Computed properties of BaPbMo2O6 (Fm-3m)

BaPbMo2O6 was modelled from BaMoO3 (Pm-3m) by replacing 50% of the Ba by Pb in an ordered pattern.

The geometry is from r2SCAN (our DFT code, 500 eV cutoff) under symmetry constraints. Values from the hybrid HSE06 (our DFT code), PBEsol (our DFT code) and the machine-learned potential PET-OMat-S follow a separate relaxation.

Computing times, on virtual CPUs of a shared AMD EPYC server
Method | k-points | One run
r2SCAN (our DFT code) | 7×7×7 | 16 s on 1 CPU
r2SCAN (VASP) | 7×7×7 | not given
PBEsol (our DFT code) | 7×7×7 | 16 s on 1 CPU
r2SCAN+rVV10 (our DFT code) | 7×7×7 | 11 s on 1 CPU
MS0 (VASP) | 7×7×7 | not given
HSE06 (our DFT code) | 7×7×7 | 27 s on 6 CPUs
PET-OMat-S | n/a | under 1 s on 1 CPU
PBEsol+DMFT (w2dynamics) | 12×12×12 | not given
One run is the wall time to compute the 10-atom cell from scratch, at fixed geometry with those k-points, plus any analysis of its bands, orbitals and charges, which differs between methods. DMFT's k-points and times are for primitive cells, which can have fewer atoms, and one run covers its bands and all the iterations of its loop.

A machine-learned potential finds that this structure, once disturbed, distorts and gains at least 12 meV per atom. HSE06 tends to make a metal's bands too wide and its moments too large, so a GGA is often nearer to measurement. The density of states is a broadened average over interpolated bands, and can be 20% or more from the value at the Fermi level itself.

data_BaPbMo2O6
_symmetry_space_group_name_H-M 'Fm-3m'
_symmetry_Int_Tables_number 225
_cell_length_a 8.033
_cell_length_b 8.033
_cell_length_c 8.033
_cell_angle_alpha 90
_cell_angle_beta 90
_cell_angle_gamma 90
loop_
_atom_site_label
_atom_site_fract_x
_atom_site_fract_y
_atom_site_fract_z
O1 0 0.25 0.25
Mo1 0.25 0.25 0.25
Pb1 0 0 0
Ba1 0 0 0.5

Property | r2SCAN | HSE06 | PBEsol | PET-OMat-S
Formation energy (eV/atom) | −2.150 | −1.872 | −2.064 | n/a
Volume per atom (Å³) | 12.96 | 12.75 | 12.72 | 13.94
Bulk modulus (GPa) | n/a | 207 | 203 | 153
Density of states within 0.4 eV of E_F (states/eV per atom) | 0.40 | 0.32 | 0.39 | n/a
Shear modulus (GPa) | n/a | n/a | 79 | 49
Debye temperature from elasticity (K) | n/a | n/a | 441 | 354

It has no band gap in r2SCAN, and the states at the Fermi level are mainly Mo d. It has none in HSE06 either. Dynamical mean-field theory (PBEsol+DMFT in w2dynamics; U = 3.7 eV and J = 0.53 eV on Mo d; a static U of 8 eV on O p) describes the paramagnet at 600 K. Such results depend on U and J, and some true Mott insulators stay metals. The paramagnet is a Fermi liquid. It has a mass enhancement of 1.6 and no large unscreened d moment.

At 0 K, r2SCAN finds no imaginary vibration at the zone centre, though PET-OMat-S finds it unstable, with imaginary vibration at the zone centre (down to 421i cm⁻¹).